Cubic Ca2NF from first principles

The starting structure is a calculated one from the Open Quantum Materials Database.

Method
The geometry is from HSE06 (our DFT code, 420 eV cutoff) under symmetry constraints. Values from r2SCAN (our DFT code) and the machine-learned potential PET-MAD-S 1.6 follow a separate relaxation.

Computing times, on virtual CPUs of a shared AMD EPYC server
Method | k-points | One run
HSE06 (our DFT code) | 5×5×5 | 47 s on 6 CPUs
HSE06 (VASP) | 2×2×2 | not given
r2SCAN (our DFT code) | 5×5×5 | 32 s on 1 CPU
r2SCAN+D3(BJ) (our DFT code) | 5×5×5 | 18 s on 1 CPU
PET-MAD-S 1.6 | n/a | under 1 s on 1 CPU
One run is the wall time to compute the 16-atom cell from scratch, at fixed geometry with those k-points, plus any analysis of its bands, orbitals and charges, which differs between methods. Semilocal runs correct the energies, forces and stresses of HSE06 (VASP) for a coarse k-mesh, and a single run's time leaves them out.

Properties
Property | HSE06 | r2SCAN | PET-MAD-S 1.6
Band gap (eV) | 3.00 | 2.28 | n/a
Formation energy (eV/atom) | −2.063 | −2.262 | −2.278
Volume per atom (Å³) | 15.47 | 15.30 | 15.40
Bulk modulus (GPa) | n/a | n/a | 73
Harmonic-mean electron mass (m_e) | n/a | 0.479 | n/a

In HSE06 the gap is nearly direct; the valence edge is mainly N p.

Experiment
A sample of this composition has been made, with a cell that fits I41/amd (Nicklow et al., 2001).

Stability
At 0 K, PBEsol in our DFT code finds no imaginary vibration at the zone centre.

Structure
The crystal is cubic (Fd-3m). Its primitive cell in extended XYZ format, in Å:
16
Lattice="0 4.9832 4.9832 4.9832 0 4.9832 4.9832 4.9832 0" pbc="T T T"
N 6.229 6.229 6.229
N 6.229 3.737 3.737
N 3.737 3.737 6.229
N 3.737 6.229 3.737
F 1.246 1.246 1.246
F 1.246 3.737 3.737
F 3.737 3.737 1.246
F 3.737 1.246 3.737
Ca 8.61 8.61 8.61
Ca 3.848 3.848 3.848
Ca 3.848 6.118 6.118
Ca 8.61 6.34 6.34
Ca 6.34 6.34 8.61
Ca 6.118 6.118 3.848
Ca 6.118 3.848 6.118
Ca 6.34 8.61 6.34